Relaxed structures from a DFT study of Bi on Ti's site in TiO2 (I41/amd)

They can include metastable forms and reference structures, such as a clean host or a free molecule. Learned potentials proposed many of the starting structures, and made any amorphous part.

A periodic cell (BiO48Ti23, charge +1), relaxed in r2SCAN:
72
Lattice="0 0 9.58 -7.5551 7.5551 0 -9.4438 -1.8888 4.79" pbc="T T T"
Ti -3.844 2.843 1.18
Ti -7.544 6.544 1.219
O -5.682 2.832 1.603
O -9.441 6.611 1.608
O -3.815 2.84 3.21
O -7.568 2.851 3.171
O -11.333 6.628 3.185
O -7.551 6.645 3.182
Ti -9.467 2.919 3.503
Ti -5.656 -0.952 3.594
Ti -5.697 2.836 3.609
Ti -9.448 6.639 3.578
O -9.442 0.947 3.905
O -5.694 0.941 4.003
O -1.919 0.958 4.012
O -13.215 4.721 3.999
O -5.691 4.723 4.001
O -9.442 4.759 3.973
O -9.435 -1.04 5.504
O -9.457 2.927 5.501
O -5.655 -0.95 5.576
O -13.239 2.836 5.579
O -5.663 2.83 5.578
O -9.437 6.626 5.58
Bi -9.442 0.942 5.986
Ti -5.599 0.932 5.971
Ti -1.881 0.955 5.991
Ti -13.219 4.721 5.988
Ti -5.676 4.71 5.988
Ti -9.451 4.789 6.006
O -3.761 0.95 6.395
O -15.104 4.707 6.401
O -11.335 4.749 6.399
O -7.556 4.732 6.397
O -11.425 0.942 6.475
O -7.46 0.943 6.47
O -5.629 0.934 7.997
O -1.878 0.92 7.963
O -13.22 4.713 7.978
O -9.446 4.677 7.969
O -5.664 4.692 7.976
O -9.442 0.941 8.069
Ti -3.755 0.941 8.4
Ti -15.101 4.712 8.383
Ti -11.34 4.732 8.382
Ti -7.552 4.692 8.365
Ti -7.477 0.928 8.468
Ti -11.42 0.959 8.468
O -7.507 -0.958 8.803
O -11.363 2.847 8.804
O -7.517 2.822 8.801
O -3.737 2.836 8.796
O -11.297 6.609 8.789
O -7.549 6.573 8.764
O -7.556 0.933 10.404
O -3.794 0.945 10.368
O -11.348 0.954 10.407
O -15.109 4.707 10.377
O -11.347 4.736 10.376
O -7.566 4.708 10.37
Ti -7.512 -0.987 10.778
Ti -7.563 2.825 10.777
Ti -11.372 2.873 10.774
Ti -11.321 6.621 10.777
O -9.455 2.857 11.147
O -9.432 -0.954 11.151
O -5.652 -0.941 11.179
O -13.235 2.842 11.179
O -7.541 -0.988 12.753
O -11.348 2.865 12.751
Ti -9.428 -1.035 13.089
Ti -13.234 2.841 13.174

A periodic cell (BiO48Ti23, charge -1), relaxed in r2SCAN:
72
Lattice="0 0 9.58 -7.5551 7.5551 0 -9.4438 -1.8888 4.79" pbc="T T T"
Ti -7.538 6.539 1.15
Ti -3.85 2.853 1.246
O -5.697 2.831 1.636
O -9.433 6.594 1.577
O -7.586 2.885 3.167
O -11.333 6.677 3.178
O -7.535 6.701 3.151
O -3.877 2.835 3.304
Ti -9.46 2.858 3.48
Ti -9.421 6.636 3.546
Ti -5.646 -0.942 3.599
Ti -5.698 2.811 3.639
O -9.446 0.94 3.693
O -9.448 4.821 3.881
O -5.751 0.927 4.034
O -1.936 0.978 4.015
O -13.218 4.719 4.001
O -5.729 4.724 4.007
O -9.447 -1.137 5.384
O -9.475 3.026 5.384
O -9.454 6.641 5.547
O -5.626 -0.95 5.586
O -13.267 2.844 5.585
O -5.671 2.821 5.609
Ti -9.464 4.797 5.938
Bi -9.444 0.945 5.988
Ti -5.593 0.928 6.041
Ti -1.876 0.96 5.985
Ti -13.223 4.723 5.985
Ti -5.679 4.712 5.985
O -3.747 0.948 6.424
O -15.104 4.706 6.388
O -7.569 4.731 6.364
O -11.342 4.757 6.39
O -7.362 0.889 6.596
O -11.524 1.001 6.588
O -1.854 0.886 7.949
O -9.458 4.632 7.938
O -5.662 4.649 7.964
O -13.219 4.714 7.97
O -5.558 0.95 8.09
O -9.439 0.946 8.288
Ti -7.57 4.686 8.334
Ti -3.744 0.958 8.431
Ti -15.109 4.705 8.38
Ti -11.327 4.736 8.378
Ti -7.531 0.923 8.497
Ti -11.371 0.959 8.492
O -7.541 6.504 8.674
O -7.475 -0.976 8.819
O -7.5 2.8 8.811
O -3.686 2.849 8.829
O -11.396 2.861 8.814
O -11.266 6.605 8.799
O -7.546 4.693 10.338
O -3.776 0.958 10.401
O -15.091 4.699 10.376
O -11.362 4.749 10.374
O -7.506 0.925 10.473
O -11.382 0.967 10.465
Ti -7.514 -0.981 10.782
Ti -7.571 2.821 10.778
Ti -11.375 2.875 10.776
Ti -11.321 6.624 10.779
O -9.423 -0.994 11.084
O -9.466 2.884 11.085
O -5.641 -0.958 11.183
O -13.248 2.853 11.178
O -7.525 -1.015 12.747
O -11.361 2.899 12.74
Ti -9.427 -0.987 13.062
Ti -13.238 2.827 13.175

A periodic cell (BiO48Ti23, atomic moments summing to 0.9 μB), relaxed in r2SCAN:
72
Lattice="0 0 9.58 -7.5551 7.5551 0 -9.4438 -1.8888 4.79" pbc="T T T"
Ti -3.842 2.845 1.216
Ti -7.542 6.544 1.184
O -5.686 2.834 1.622
O -9.438 6.607 1.592
O -7.577 2.869 3.17
O -11.336 6.649 3.182
O -7.546 6.675 3.165
O -3.845 2.837 3.26
Ti -9.461 2.892 3.494
Ti -5.655 -0.947 3.596
Ti -5.695 2.828 3.625
Ti -9.438 6.637 3.562
O -9.442 0.944 3.794
O -9.443 4.788 3.924
O -5.724 0.935 4.02
O -1.931 0.967 4.015
O -13.216 4.721 4
O -5.709 4.727 4.004
O -9.432 -1.087 5.446
O -9.462 2.974 5.444
O -5.647 -0.951 5.581
O -13.25 2.838 5.584
O -5.665 2.827 5.594
O -9.445 6.63 5.563
Bi -9.444 0.943 5.984
Ti -5.601 0.93 6.005
Ti -1.88 0.955 5.988
Ti -13.22 4.72 5.987
Ti -5.676 4.71 5.988
Ti -9.454 4.786 5.97
O -3.757 0.949 6.41
O -15.104 4.702 6.395
O -7.559 4.735 6.383
O -11.337 4.753 6.393
O -7.414 0.93 6.529
O -11.473 0.963 6.531
O -5.599 0.937 8.046
O -1.87 0.9 7.957
O -9.452 4.65 7.95
O -13.22 4.714 7.974
O -5.662 4.672 7.972
O -9.443 0.94 8.181
Ti -3.754 0.948 8.413
Ti -15.106 4.711 8.38
Ti -11.334 4.732 8.379
Ti -7.56 4.696 8.352
Ti -7.5 0.931 8.479
Ti -11.394 0.959 8.48
O -7.549 6.544 8.717
O -7.491 -0.963 8.809
O -7.506 2.814 8.807
O -3.711 2.841 8.815
O -11.382 2.853 8.81
O -11.281 6.606 8.793
O -7.532 0.93 10.435
O -3.79 0.948 10.383
O -11.365 0.958 10.435
O -15.101 4.703 10.375
O -11.352 4.74 10.374
O -7.559 4.701 10.355
Ti -7.513 -0.985 10.777
Ti -7.564 2.823 10.778
Ti -11.371 2.872 10.777
Ti -11.321 6.621 10.778
O -9.429 -0.97 11.119
O -9.458 2.868 11.119
O -5.647 -0.949 11.18
O -13.239 2.848 11.181
O -7.536 -1.006 12.747
O -11.354 2.882 12.745
Ti -9.431 -1.006 13.076
Ti -13.233 2.834 13.177

A periodic cell (BiO96Ti47, charge +1), relaxed in r2SCAN:
144
Lattice="0 -7.5551 9.58 0 7.5551 9.58 -11.3326 -7.5551 0" pbc="T T T"
O -3.779 -2.832 0.792
Ti -7.478 -4.722 1.183
O -5.641 -4.72 1.611
O -1.893 -0.961 1.608
O -7.518 -4.721 3.209
O -3.762 -4.722 3.186
O -3.781 -0.936 3.186
O 0 -0.931 3.184
Ti -9.434 -8.496 3.593
Ti -5.632 -4.722 3.615
Ti -5.667 -0.943 3.595
Ti -1.899 -0.947 3.591
Ti -9.356 -4.719 3.694
O -9.419 -6.614 4.019
O -5.65 -6.612 4.004
O -5.649 -2.831 4.004
O -1.893 -2.834 3.991
O -1.912 0.936 4.018
O -9.44 -8.502 5.585
O -9.424 -4.72 5.625
O -5.67 -4.722 5.586
O -1.893 -4.726 5.576
O -1.897 -0.952 5.585
O -5.669 -0.944 5.584
O -1.914 2.831 5.625
Ti -9.42 -10.387 5.976
Ti -9.436 -6.631 6.005
Ti -5.672 -6.615 5.988
Ti -9.435 -2.808 6.001
Ti -5.672 -2.828 5.986
Ti -1.917 -2.841 5.973
Ti -5.663 0.941 5.987
Ti -1.9 0.919 6.001
O -7.552 -6.619 6.399
O -3.787 -6.605 6.389
O -7.551 -2.824 6.399
O -3.787 -2.839 6.389
O -0.002 -2.823 6.352
O -3.784 0.935 6.399
O -0.002 0.945 6.389
O 0 4.72 6.388
O -9.438 -10.366 7.955
O -9.441 -6.609 7.979
O -5.666 -6.608 7.979
O -1.898 -6.633 7.954
O -9.441 -2.833 7.978
O -5.666 -2.836 7.979
O -1.898 -2.812 7.955
O -5.668 0.948 7.979
O -1.893 0.944 7.978
O -1.893 4.72 7.978
Ti -0.004 -2.752 8.283
Ti -7.554 -10.383 8.382
Ti -7.549 -6.614 8.388
Ti -3.783 -6.615 8.382
Ti -7.55 -2.835 8.388
Ti -3.784 -2.825 8.382
Ti -7.551 0.936 8.382
Ti -3.785 0.946 8.388
Ti -0.001 0.963 8.357
Ti -0.002 4.702 8.356
O -0.001 -4.723 8.685
O -7.554 -8.499 8.789
O -3.78 -8.499 8.789
O -7.559 -4.724 8.789
O -3.767 -4.721 8.792
O -7.554 -0.947 8.79
O -3.78 -0.942 8.789
O 0 -0.914 8.765
O -3.775 2.835 8.789
O -0.001 2.833 8.782
O -0.002 6.58 8.764
O 0.001 -6.71 10.287
O -0.004 -2.732 10.29
O -7.536 -10.386 10.367
O -7.556 -6.611 10.372
O -3.8 -6.613 10.367
O -7.556 -2.835 10.371
O -3.798 -2.83 10.366
O -7.537 0.942 10.367
O -3.78 0.947 10.371
O -0.001 0.962 10.363
O -0.001 4.704 10.363
Ti -7.551 -8.502 10.778
Ti -3.783 -8.498 10.777
Ti -7.578 -4.725 10.769
Ti -3.856 -4.722 10.762
Bi -0.002 -4.717 10.777
Ti -7.55 -0.947 10.777
Ti -3.783 -0.942 10.777
Ti -0.001 -0.877 10.798
Ti -3.756 2.837 10.769
Ti -0.001 2.833 10.782
Ti 0 6.542 10.797
O -9.441 -8.482 11.189
O -5.667 -8.5 11.187
O -9.452 -4.721 11.182
O -5.693 -4.723 11.19
O -9.441 -0.961 11.189
O -5.667 -0.944 11.186
O -1.893 -0.926 11.19
O -1.883 2.833 11.182
O -9.343 -12.274 11.268
O -1.991 -4.727 11.267
O -7.553 -8.506 12.767
O -7.571 -4.72 12.766
O -3.816 -4.721 12.789
O -3.78 -0.952 12.766
O 0 -0.956 12.765
O -7.553 -0.936 12.766
O 0 2.833 12.763
O 0.001 -4.722 12.871
Ti -9.434 -8.496 13.171
Ti -9.45 -4.718 13.174
Ti -5.703 -4.72 13.195
Ti -5.667 -0.944 13.174
Ti -1.899 -0.948 13.172
Ti -1.885 2.83 13.174
Ti -1.98 -4.723 13.272
O -9.418 -10.378 13.599
O -9.439 -6.609 13.571
O -5.682 -6.611 13.584
O -9.44 -2.829 13.571
O -5.683 -2.831 13.584
O -1.912 -2.828 13.599
O -1.893 0.941 13.571
O -9.44 -8.491 15.165
O -9.443 -4.717 15.156
O -5.667 -4.721 15.166
O -5.668 -0.944 15.163
O -1.896 -0.942 15.165
Ti -9.419 -6.603 15.553
Ti -5.663 -2.828 15.568
Ti -1.899 -2.813 15.584
Ti -1.915 0.943 15.555
O -0.001 0.935 15.929
O -7.549 -6.604 15.969
O -7.548 -2.837 15.969
O -3.783 -2.824 15.979
O -9.437 -6.631 17.534
O -5.669 -2.836 17.559
Ti -0.001 0.86 17.858
Ti -3.786 -2.83 17.968
O -7.567 -4.723 18.372

A periodic cell (BiO96Ti47, charge -1), relaxed in r2SCAN:
144
Lattice="0 -7.5551 9.58 0 7.5551 9.58 -11.3326 -7.5551 0" pbc="T T T"
O -3.783 -2.831 0.802
Ti -7.472 -4.725 1.259
O -1.892 -0.976 1.61
O -5.616 -4.723 1.65
O -9.247 -4.745 1.802
O -11.331 -8.463 3.174
O -3.734 -4.721 3.199
O -3.779 -0.915 3.194
O -7.453 -4.709 3.305
Ti -9.447 -8.49 3.594
Ti -5.667 -0.943 3.605
Ti -1.883 -0.94 3.594
Ti -9.414 -4.721 3.711
Ti -5.634 -4.719 3.655
O -9.4 -6.617 4.036
O -5.612 -6.62 4.028
O -5.605 -2.819 4.029
O -1.887 -2.825 3.992
O -1.922 0.937 4.03
O -9.424 -8.499 5.589
O -5.658 -4.721 5.624
O -1.883 -4.722 5.584
O -5.666 -0.943 5.602
O -1.907 -0.946 5.588
O -9.345 -4.721 5.676
O -1.986 2.833 5.675
Ti -9.435 -10.38 5.976
Ti -9.415 -6.623 6.011
Ti -5.653 -6.617 6.003
Ti -9.423 -2.822 6.008
Ti -5.659 -2.823 6.003
Ti -1.905 -2.827 5.978
Ti -5.673 0.936 6.004
Ti -1.907 0.934 6.009
O -0.001 -2.779 6.313
O -11.329 -6.584 6.36
O -7.53 -6.643 6.414
O -3.778 -6.603 6.403
O -7.533 -2.799 6.411
O -3.781 -2.839 6.403
O -3.798 0.912 6.41
O -0.001 4.695 6.359
O -9.436 -10.353 7.953
O -9.422 -6.591 7.978
O -5.652 -6.604 8
O -1.897 -6.643 7.951
O -9.427 -2.854 7.974
O -5.656 -2.835 7.998
O -1.899 -2.798 7.952
O -5.676 0.95 7.997
O -1.904 0.965 7.974
O -1.908 4.707 7.977
Ti -11.328 -6.596 8.331
Ti 0 -2.804 8.283
Ti -0.003 4.707 8.33
Ti -7.562 -10.4 8.399
Ti -7.543 -6.615 8.399
Ti -3.77 -6.598 8.399
Ti -7.547 -2.833 8.395
Ti -3.774 -2.835 8.4
Ti -7.558 0.95 8.4
Ti -3.785 0.947 8.394
O 0 -4.72 8.495
O -11.33 -8.418 8.683
O -11.326 -1.024 8.682
O -7.552 -8.503 8.803
O -3.779 -8.494 8.803
O -7.545 -4.723 8.801
O -3.749 -4.718 8.822
O -7.556 -0.944 8.802
O -3.777 -0.942 8.801
O -3.784 2.836 8.799
O 0.001 2.834 8.776
O -11.331 -10.199 10.196
O -0.02 -6.799 10.196
O -0.001 0.973 10.34
O 0.001 4.696 10.34
O -7.533 -10.391 10.387
O -7.551 -6.612 10.383
O -3.8 -6.607 10.387
O -7.551 -2.833 10.381
O -3.811 -2.829 10.384
O -7.519 0.942 10.384
O -3.781 0.946 10.38
Ti 0.001 -0.875 10.743
Ti 0.001 6.544 10.745
Ti -7.553 -8.505 10.788
Ti -3.779 -8.494 10.788
Ti -7.58 -4.723 10.787
Ti -3.859 -4.718 10.835
Bi -0.002 -4.724 10.799
Ti -7.551 -0.944 10.787
Ti -3.78 -0.943 10.787
Ti -3.751 2.835 10.787
Ti 0.001 2.834 10.759
O -9.441 -8.474 11.189
O -5.666 -8.5 11.199
O -9.455 -4.72 11.181
O -5.715 -4.72 11.231
O -9.44 -0.961 11.188
O -5.666 -0.943 11.2
O -1.892 -0.921 11.189
O -1.877 2.833 11.181
O -2.086 -4.702 11.38
O -7.554 -8.523 12.773
O -7.598 -4.72 12.779
O -3.779 -0.967 12.773
O -0.001 -0.977 12.755
O -7.553 -0.922 12.773
O 0 2.834 12.759
O -3.878 -4.731 12.888
O -11.331 -12.277 13.097
Ti -9.449 -8.503 13.175
Ti -9.457 -4.719 13.181
Ti -5.702 -4.722 13.235
Ti -1.885 -0.952 13.173
Ti -5.666 -0.943 13.186
Ti -1.876 2.833 13.181
Ti -1.931 -4.722 13.289
O -9.408 -10.379 13.611
O -9.445 -6.616 13.572
O -5.727 -6.621 13.608
O -9.446 -2.822 13.573
O -5.72 -2.822 13.608
O -1.927 -2.825 13.614
O -1.886 0.935 13.573
O -9.426 -8.496 15.169
O -9.45 -4.72 15.164
O -5.676 -4.722 15.204
O -5.665 -0.944 15.181
O -1.908 -0.943 15.168
Ti -9.427 -6.615 15.558
Ti -5.678 -2.825 15.583
Ti -1.914 -2.818 15.59
Ti -1.897 0.939 15.556
O -11.331 -6.664 15.893
O -7.551 -6.604 15.984
O -7.554 -2.84 15.983
O -3.801 -2.802 15.993
O -9.434 -6.639 17.534
O -5.679 -2.838 17.579
Ti -0.001 0.912 17.864
Ti -3.789 -2.827 17.977
O -7.584 -4.724 18.401

A periodic cell (BiO96Ti47, atomic moments summing to 0.9 μB), relaxed in r2SCAN:
144
Lattice="0 -7.5551 9.58 0 7.5551 9.58 -11.3326 -7.5551 0" pbc="T T T"
O -3.779 -2.832 0.795
Ti -7.476 -4.724 1.217
O -5.629 -4.722 1.627
O -1.893 -0.967 1.605
O -3.75 -4.722 3.192
O -3.781 -0.927 3.188
O -0.001 -0.921 3.177
O -7.488 -4.722 3.254
Ti -9.443 -8.492 3.589
Ti -5.632 -4.721 3.632
Ti -5.667 -0.943 3.599
Ti -1.892 -0.943 3.589
Ti -9.38 -4.719 3.695
O -9.409 -6.615 4.022
O -5.632 -6.616 4.014
O -5.632 -2.826 4.014
O -1.891 -2.83 3.988
O -1.924 0.937 4.021
O -9.433 -8.5 5.583
O -9.39 -4.719 5.643
O -5.665 -4.722 5.603
O -1.888 -4.725 5.577
O -1.901 -0.951 5.584
O -5.669 -0.943 5.592
O -1.947 2.831 5.643
Ti -9.425 -10.382 5.973
Ti -9.43 -6.625 6.003
Ti -5.666 -6.616 5.994
Ti -9.429 -2.812 6.001
Ti -5.665 -2.826 5.993
Ti -1.911 -2.837 5.972
Ti -5.67 0.939 5.994
Ti -1.906 0.924 6.002
O -0.001 -2.805 6.332
O -7.545 -6.629 6.402
O -3.785 -6.605 6.393
O -7.544 -2.812 6.402
O -3.784 -2.838 6.394
O -3.792 0.924 6.402
O -0.002 0.957 6.372
O -0.001 4.708 6.372
O -9.437 -10.357 7.952
O -9.433 -6.6 7.974
O -5.661 -6.606 7.987
O -1.898 -6.64 7.951
O -9.434 -2.84 7.973
O -5.662 -2.837 7.986
O -1.899 -2.803 7.95
O -5.673 0.95 7.986
O -1.901 0.953 7.973
O -1.901 4.712 7.974
Ti -0.002 -2.775 8.278
Ti 0 0.961 8.341
Ti -0.002 4.706 8.341
Ti -7.558 -10.391 8.39
Ti -7.548 -6.615 8.391
Ti -3.777 -6.607 8.39
Ti -7.549 -2.834 8.39
Ti -3.779 -2.831 8.389
Ti -7.557 0.944 8.389
Ti -3.787 0.946 8.39
O -0.001 -4.721 8.586
O 0 -0.891 8.721
O -0.001 6.558 8.721
O -7.555 -8.5 8.794
O -3.78 -8.497 8.794
O -7.553 -4.723 8.793
O -3.76 -4.719 8.803
O -7.555 -0.945 8.794
O -3.78 -0.943 8.794
O -3.781 2.835 8.793
O -0.001 2.833 8.773
O -0.003 -6.757 10.237
O -0.002 -2.686 10.237
O -0.001 4.7 10.35
O -7.529 -10.389 10.375
O -7.555 -6.611 10.374
O -3.805 -6.609 10.375
O -7.554 -2.834 10.374
O -3.804 -2.83 10.374
O -7.53 0.942 10.374
O -3.78 0.947 10.374
O -0.001 0.967 10.35
Ti -7.552 -8.504 10.78
Ti -3.782 -8.495 10.78
Ti -7.58 -4.725 10.775
Ti -3.857 -4.72 10.796
Bi 0.001 -4.721 10.785
Ti -7.552 -0.945 10.78
Ti -3.782 -0.943 10.78
Ti 0 -0.878 10.768
Ti -3.754 2.837 10.776
Ti -0.001 2.833 10.768
Ti -0.001 6.544 10.768
O -9.442 -8.477 11.186
O -5.667 -8.499 11.192
O -9.454 -4.721 11.179
O -5.705 -4.721 11.207
O -9.442 -0.965 11.186
O -5.668 -0.944 11.191
O -1.893 -0.923 11.186
O -1.881 2.832 11.179
O -9.292 -12.277 11.321
O -2.042 -4.722 11.32
O -7.553 -8.513 12.768
O -7.583 -4.72 12.772
O -3.846 -4.721 12.834
O -3.78 -0.96 12.767
O -0.001 -0.966 12.758
O -7.554 -0.927 12.767
O -0.001 2.834 12.759
O -0.001 -4.721 12.979
Ti -9.442 -8.5 13.17
Ti -9.453 -4.718 13.176
Ti -5.703 -4.721 13.212
Ti -1.892 -0.951 13.169
Ti -5.667 -0.943 13.179
Ti -1.881 2.831 13.176
Ti -1.957 -4.724 13.276
O -9.408 -10.379 13.602
O -9.442 -6.612 13.568
O -5.702 -6.616 13.594
O -9.442 -2.826 13.569
O -5.701 -2.826 13.594
O -1.925 -2.827 13.603
O -1.892 0.938 13.569
O -9.435 -8.491 15.164
O -9.448 -4.717 15.157
O -5.671 -4.72 15.183
O -5.668 -0.943 15.171
O -1.903 -0.943 15.164
Ti -9.425 -6.606 15.552
Ti -5.67 -2.826 15.574
Ti -1.905 -2.818 15.584
Ti -1.91 0.939 15.553
O -0.002 0.916 15.911
O -7.552 -6.604 15.974
O -7.55 -2.838 15.974
O -3.791 -2.814 15.983
O -9.436 -6.638 17.531
O -5.674 -2.837 17.567
Ti -0.001 0.887 17.858
Ti -3.787 -2.828 17.971
O -7.575 -4.724 18.383

A periodic cell (BiO48Ti23, charge +1), relaxed in HSE06:
72
Lattice="0 0 9.58 -7.5551 7.5551 0 -9.4438 -1.8888 4.79" pbc="T T T"
Ti -3.845 2.844 1.179
Ti -7.545 6.544 1.217
O -5.68 2.835 1.615
O -9.445 6.607 1.617
O -3.813 2.837 3.2
O -7.562 2.851 3.16
O -11.335 6.623 3.174
O -7.552 6.633 3.167
Ti -9.46 2.926 3.505
Ti -5.658 -0.953 3.595
Ti -5.693 2.837 3.612
Ti -9.45 6.636 3.575
O -9.441 0.945 3.93
O -5.684 0.941 4.017
O -1.917 0.953 4.024
O -13.215 4.72 4.01
O -5.684 4.724 4.012
O -9.443 4.757 3.983
O -9.438 -1.037 5.502
O -9.455 2.925 5.501
O -5.655 -0.948 5.566
O -13.242 2.838 5.567
O -5.66 2.834 5.567
O -9.441 6.624 5.569
Bi -9.442 0.942 5.989
Ti -5.599 0.934 5.971
Ti -1.882 0.953 5.991
Ti -13.221 4.722 5.988
Ti -5.673 4.714 5.987
Ti -9.453 4.79 6.006
O -3.765 0.949 6.405
O -15.106 4.706 6.41
O -11.337 4.749 6.41
O -7.555 4.736 6.407
O -11.424 0.946 6.474
O -7.463 0.946 6.472
O -9.441 0.941 8.047
O -5.628 0.934 7.988
O -1.879 0.919 7.952
O -13.22 4.714 7.966
O -9.445 4.687 7.956
O -5.662 4.697 7.964
Ti -3.755 0.938 8.402
Ti -15.101 4.713 8.38
Ti -11.341 4.73 8.381
Ti -7.55 4.694 8.363
Ti -7.467 0.93 8.468
Ti -11.426 0.954 8.468
O -7.51 -0.956 8.814
O -11.361 2.842 8.814
O -7.519 2.823 8.813
O -3.747 2.835 8.809
O -11.303 6.607 8.801
O -7.549 6.572 8.772
O -7.551 0.937 10.388
O -3.797 0.944 10.357
O -11.351 0.952 10.391
O -15.109 4.712 10.364
O -11.348 4.733 10.363
O -7.564 4.711 10.36
Ti -7.515 -0.985 10.778
Ti -7.561 2.826 10.778
Ti -11.37 2.872 10.775
Ti -11.325 6.618 10.778
O -9.435 -0.955 11.167
O -5.657 -0.943 11.192
O -13.232 2.845 11.192
O -9.453 2.857 11.164
O -7.543 -0.986 12.742
O -11.343 2.862 12.741
Ti -9.43 -1.042 13.088
Ti -13.231 2.841 13.175

A periodic cell (BiO48Ti23, net moment 1 μB), relaxed in HSE06:
72
Lattice="0 0 9.58 -7.5551 7.5551 0 -9.4438 -1.8888 4.79" pbc="T T T"
Ti -3.848 2.848 1.213
Ti -7.546 6.544 1.182
O -5.689 2.836 1.629
O -9.446 6.605 1.605
O -3.845 2.834 3.245
O -7.57 2.865 3.158
O -11.333 6.644 3.17
O -7.544 6.662 3.152
Ti -9.452 2.893 3.498
Ti -5.653 -0.949 3.598
Ti -5.687 2.826 3.621
Ti -9.436 6.63 3.565
O -9.442 0.939 3.809
O -9.442 4.789 3.938
O -5.713 0.934 4.032
O -1.926 0.96 4.025
O -13.215 4.717 4.012
O -5.702 4.723 4.014
O -9.436 -1.09 5.436
O -9.462 2.983 5.441
O -5.647 -0.948 5.572
O -13.252 2.843 5.57
O -5.662 2.834 5.58
O -9.447 6.632 5.556
Bi -9.444 0.946 5.988
Ti -5.601 0.934 6.005
Ti -1.883 0.957 5.986
Ti -13.223 4.724 5.986
Ti -5.674 4.718 5.986
Ti -9.458 4.793 5.972
O -3.762 0.951 6.418
O -15.107 4.701 6.405
O -7.56 4.738 6.395
O -11.342 4.754 6.406
O -7.411 0.934 6.538
O -11.483 0.963 6.535
O -1.867 0.903 7.945
O -9.448 4.659 7.941
O -5.591 0.937 8.034
O -13.217 4.714 7.962
O -5.659 4.676 7.959
O -9.438 0.942 8.169
Ti -3.754 0.944 8.413
Ti -15.105 4.709 8.38
Ti -11.332 4.729 8.381
Ti -7.557 4.696 8.354
Ti -7.494 0.93 8.482
Ti -11.393 0.951 8.478
O -7.549 6.536 8.728
O -7.494 -0.966 8.82
O -11.378 2.847 8.819
O -7.509 2.811 8.819
O -3.718 2.838 8.824
O -11.285 6.603 8.804
O -7.561 4.706 10.347
O -7.532 0.935 10.422
O -3.793 0.949 10.371
O -11.367 0.96 10.42
O -15.102 4.711 10.363
O -11.353 4.739 10.364
Ti -7.52 -0.98 10.778
Ti -7.566 2.826 10.778
Ti -11.373 2.873 10.777
Ti -11.329 6.619 10.777
O -9.434 -0.97 11.132
O -9.461 2.868 11.136
O -5.655 -0.949 11.194
O -13.24 2.85 11.191
O -7.533 -1.003 12.736
O -11.346 2.878 12.736
Ti -9.43 -1.012 13.071
Ti -13.229 2.832 13.174

A periodic cell (BiO48Ti23, charge -1), relaxed in HSE06:
72
Lattice="0 0 9.58 -7.5551 7.5551 0 -9.4438 -1.8888 4.79" pbc="T T T"
Ti -7.54 6.539 1.145
Ti -3.847 2.849 1.249
O -5.691 2.836 1.643
O -9.438 6.599 1.588
O -7.538 6.687 3.137
O -7.585 2.877 3.154
O -11.34 6.667 3.167
O -3.883 2.826 3.297
Ti -9.455 2.854 3.482
Ti -9.426 6.628 3.546
Ti -5.652 -0.939 3.6
Ti -5.69 2.814 3.639
O -9.442 0.944 3.694
O -9.443 4.829 3.891
O -5.742 0.928 4.048
O -1.927 0.976 4.027
O -13.217 4.721 4.012
O -5.718 4.729 4.018
O -9.446 -1.142 5.376
O -9.473 3.03 5.376
O -9.454 6.638 5.541
O -5.632 -0.952 5.577
O -13.265 2.844 5.577
O -5.673 2.826 5.598
Ti -9.459 4.793 5.935
Bi -9.445 0.943 5.989
Ti -5.594 0.93 6.044
Ti -1.878 0.956 5.986
Ti -13.222 4.723 5.985
Ti -5.672 4.717 5.986
O -3.75 0.947 6.431
O -15.103 4.707 6.397
O -7.562 4.732 6.377
O -11.341 4.754 6.398
O -7.357 0.896 6.601
O -11.53 0.999 6.597
O -1.857 0.892 7.939
O -9.458 4.64 7.926
O -13.221 4.715 7.96
O -5.657 4.655 7.954
O -5.553 0.95 8.082
O -9.439 0.941 8.285
Ti -7.568 4.697 8.334
Ti -3.756 0.957 8.43
Ti -15.112 4.71 8.377
Ti -11.328 4.733 8.376
Ti -7.539 0.931 8.493
Ti -11.365 0.954 8.491
O -7.542 6.501 8.681
O -7.483 -0.97 8.828
O -7.506 2.802 8.821
O -3.691 2.849 8.842
O -11.389 2.858 8.826
O -11.272 6.602 8.809
O -7.549 4.695 10.332
O -11.386 0.962 10.45
O -3.778 0.952 10.389
O -15.093 4.702 10.362
O -11.361 4.742 10.362
O -7.509 0.927 10.453
Ti -7.519 -0.978 10.78
Ti -7.565 2.823 10.777
Ti -11.368 2.87 10.777
Ti -11.326 6.617 10.779
O -9.426 -0.991 11.102
O -9.461 2.887 11.103
O -5.646 -0.957 11.195
O -13.242 2.853 11.192
O -7.531 -1.011 12.734
O -11.356 2.892 12.73
Ti -9.434 -0.977 13.063
Ti -13.234 2.828 13.178
